Relaxed structures: ZrOs2

In ZrOs2, one Zr atom in 12 was replaced by Sc, Hf or W. All runs used one cell of 36 atoms, in which the atoms and the lattice relaxed.

ZrOs2 (P63/mmc), relaxed in r2SCAN:
{"group": "P6_3/mmc", "cell": {"a": 5.198, "c": 8.58}, "sites": [["Os", "2a", 0, 0, 0], ["Os", "6h", 0.1725, 0.345, 0.25], ["Zr", "4f", "1/3", "2/3", 0.5671]]}

Sc substituting for Zr in ZrOs2 (P63/mmc), 1 in 12, relaxed in r2SCAN:
{"group": "P31m", "cell": {"a": 9.001, "c": 8.577}, "sites": [["Os", "3c", 0, 0.1607, 0.2501], ["Os", "3c", 0, 0.3328, 0.4996], ["Os", "3c", 0, 0.3345, 0.9995], ["Os", "3c", 0, 0.5054, 0.7492], ["Os", "6d", 0.1606, 0.8273, 0.7503], ["Os", "6d", 0.1726, 0.5057, 0.25], ["Sc", "1a", 0, 0, 0.9352], ["Zr", "1a", 0, 0, 0.5707], ["Zr", "2b", "1/3", "2/3", 0.5674], ["Zr", "2b", "1/3", "2/3", 0.9333], ["Zr", "3c", 0, 0.6663, 0.4326], ["Zr", "3c", 0, 0.6683, 0.0659]]}

Sc substituting for Zr in ZrOs2 (P63/mmc), 1 in 12, relaxed in PBEsol:
{"group": "P31m", "cell": {"a": 8.963, "c": 8.514}, "sites": [["Os", "3c", 0, 0.1609, 0.2502], ["Os", "3c", 0, 0.3327, 0.4997], ["Os", "3c", 0, 0.3344, 0.9996], ["Os", "3c", 0, 0.5053, 0.7493], ["Os", "6d", 0.1608, 0.8275, 0.7502], ["Os", "6d", 0.1724, 0.5056, 0.25], ["Sc", "1a", 0, 0, 0.9354], ["Zr", "1a", 0, 0, 0.57], ["Zr", "2b", "1/3", "2/3", 0.567], ["Zr", "2b", "1/3", "2/3", 0.9337], ["Zr", "3c", 0, 0.6662, 0.4331], ["Zr", "3c", 0, 0.6681, 0.0655]]}

Hf substituting for Zr in ZrOs2 (P63/mmc), 1 in 12, relaxed in r2SCAN:
{"group": "P31m", "cell": {"a": 9.001, "c": 8.577}, "sites": [["Hf", "1a", 0, 0, 0.9338], ["Os", "3c", 0, 0.1607, 0.2496], ["Os", "3c", 0, 0.3318, 0.9998], ["Os", "3c", 0, 0.3329, 0.4998], ["Os", "3c", 0, 0.5059, 0.7501], ["Os", "6d", 0.1605, 0.8277, 0.7502], ["Os", "6d", 0.1725, 0.5058, 0.25], ["Zr", "1a", 0, 0, 0.5676], ["Zr", "2b", "1/3", "2/3", 0.5675], ["Zr", "2b", "1/3", "2/3", 0.9328], ["Zr", "3c", 0, 0.6663, 0.0669], ["Zr", "3c", 0, 0.6664, 0.4327]]}

Hf substituting for Zr in ZrOs2 (P63/mmc), 1 in 12, relaxed in PBEsol:
{"group": "P31m", "cell": {"a": 8.963, "c": 8.515}, "sites": [["Hf", "1a", 0, 0, 0.9341], ["Os", "3c", 0, 0.4943, 0.7501], ["Os", "3c", 0, 0.667, 0.4998], ["Os", "3c", 0, 0.6679, 0.9998], ["Os", "3c", 0, 0.8391, 0.2496], ["Os", "6d", 0.1607, 0.3329, 0.7502], ["Os", "6d", 0.1724, 0.6667, 0.25], ["Zr", "1a", 0, 0, 0.567], ["Zr", "2b", "1/3", "2/3", 0.5671], ["Zr", "2b", "1/3", "2/3", 0.9332], ["Zr", "3c", 0, 0.3336, 0.4331], ["Zr", "3c", 0, 0.3337, 0.0666]]}

W substituting for Zr in ZrOs2 (P63/mmc), 1 in 12, relaxed in r2SCAN:
{"group": "P31m", "cell": {"a": 8.98, "c": 8.56}, "sites": [["Os", "3c", 0, 0.1608, 0.2499], ["Os", "3c", 0, 0.3267, 0.0008], ["Os", "3c", 0, 0.3347, 0.5005], ["Os", "3c", 0, 0.5067, 0.7517], ["Os", "6d", 0.1601, 0.8296, 0.7513], ["Os", "6d", 0.1722, 0.5066, 0.2494], ["W", "1a", 0, 0, 0.9232], ["Zr", "1a", 0, 0, 0.5714], ["Zr", "2b", "1/3", "2/3", 0.5676], ["Zr", "2b", "1/3", "2/3", 0.9322], ["Zr", "3c", 0, 0.6684, 0.4323], ["Zr", "3c", 0, 0.6753, 0.0652]]}

W substituting for Zr in ZrOs2 (P63/mmc), 1 in 12, relaxed in PBEsol:
{"group": "P31m", "cell": {"a": 8.943, "c": 8.499}, "sites": [["Os", "3c", 0, 0.4936, 0.2485], ["Os", "3c", 0, 0.6654, 0.4996], ["Os", "3c", 0, 0.6729, 0.9993], ["Os", "3c", 0, 0.8391, 0.7503], ["Os", "6d", 0.1602, 0.3306, 0.2487], ["Os", "6d", 0.172, 0.6656, 0.7505], ["W", "1a", 0, 0, 0.0748], ["Zr", "1a", 0, 0, 0.429], ["Zr", "2b", "1/3", "2/3", 0.0673], ["Zr", "2b", "1/3", "2/3", 0.433], ["Zr", "3c", 0, 0.3259, 0.9352], ["Zr", "3c", 0, 0.3317, 0.5672]]}
